Be2Cl3I (Cm)

The starting structure is a calculated one from the Open Quantum Materials Database.

How was it computed?
VASP relaxed the cell in HSE06+D3, with PBE PAW potentials (Be, Cl, I_GW), a 520 eV cutoff, Gaussian smearing of 0.02 eV, 25% exact exchange screened at 0.2 1/Å, and energies, forces and stresses corrected to twice the k-points along each axis by r2SCAN's change. A copy was also relaxed with r2SCAN+D3(BJ) (our DFT code) and the machine-learned potential PET-MAD-S 1.6+D3(BJ).

Computing times, on virtual CPUs of a shared AMD EPYC server
Method | k-points | One run
HSE06+D3 (VASP) | 3×3×3 | not given
r2SCAN+D3(BJ) (our DFT code) | 6×6×6 | 62 s on 1 CPU
r2SCAN (Quantum ESPRESSO) | 6×6×6 | not given
CAM-B3LYP (VASP) | 3×3×3 | not given
HSE06+BSE (VASP) | 6×6×6 | not given
PET-MAD-S 1.6+D3(BJ) | n/a | under 1 s on 1 CPU
One run is the wall time to compute the 6-atom cell from scratch, at fixed geometry with those k-points, plus any analysis of its bands, orbitals and charges, which differs between methods. Semilocal runs correct the energies, forces and stresses of HSE06+D3 (VASP) for a coarse k-mesh, and a single run's time leaves them out. The time of a method with +BSE in its name includes its semilocal bands and screening, but not the run whose gap it borrows.

Spin-orbit coupling is left out of the properties listed below, though the crystal holds I. The formation energy's elemental references include the I2 molecule. HSE06+D3 (VASP): In tests on layered crystals, this functional mostly had a layer's own lattice within 1%, but put the layers 2 to 3% too far apart. The HSE06+D3 k-mesh is coarse, which can put its gap about 0.1 eV off.

Where are the atoms?
The crystal is monoclinic (Cm). Its primitive cell in extended XYZ format, in Å:
6
Lattice="6.0411 -2.6852 0.0892 6.0411 2.6852 0.0892 -2.4996 0 5.1565" pbc="T T T"
Be 6.039 -1.388 0.089
Be 6.039 1.388 0.089
Cl 10.603 0 0.645
Cl 3.017 0 3.877
Cl -1.083 0 4.535
I 6.731 0 1.938

What does the calculation predict?
Method | Band gap (eV) | Formation energy (eV/atom) | Volume per atom (Å³) | Bulk modulus (GPa)
HSE06+D3 | 6.56 | n/a | 28.08 | n/a
r2SCAN+D3(BJ) | 5.94 | −1.452 | 26.22 | n/a
PET-MAD-S 1.6+D3(BJ) | n/a | −1.472 | 25.85 | 11

In HSE06+D3 the gap is nearly direct; the conduction edge is mainly Cl s, I s and Be s. CAM-B3LYP typically makes a semiconductor's gap 2.5 eV too wide. The hybrid CAM-B3LYP in the program VASP disagrees on the band gap, giving 9.33 eV. TASK in the program GPAW has no result, as it didn't converge within the allowed steps. Excitons were added by the Bethe-Salpeter equation (HSE06+BSE, in VASP), on PBEsol bands moved rigidly to the gap of HSE06+D3. In tests, such excitons' binding energies lay up to 35% above those of published calculations. The ions are held still. In a polar crystal their screening weakens the real binding, at times severalfold if it is well under 1 eV. The equation's k-mesh and limited bands can put its refractive index 5% off, or 10% near the absorption edge. HSE06's gap is often 1 to 3 eV too narrow in a wide-gap crystal, and about 1 eV in a thin film, which puts the excitons too low by as much, and an index up to 15% too high. In HSE06+BSE, the lowest direct exciton's binding energy is 1.88 eV, the lowest bright exciton's energy is 5.41 eV and the mean refractive index at 589 nm is 1.82. The binding energy counts from the smallest direct gap, and that exciton is dark or weak.

What is known of its stability?
At 0 K, HSE06+D3 finds no imaginary vibration at the zone centre.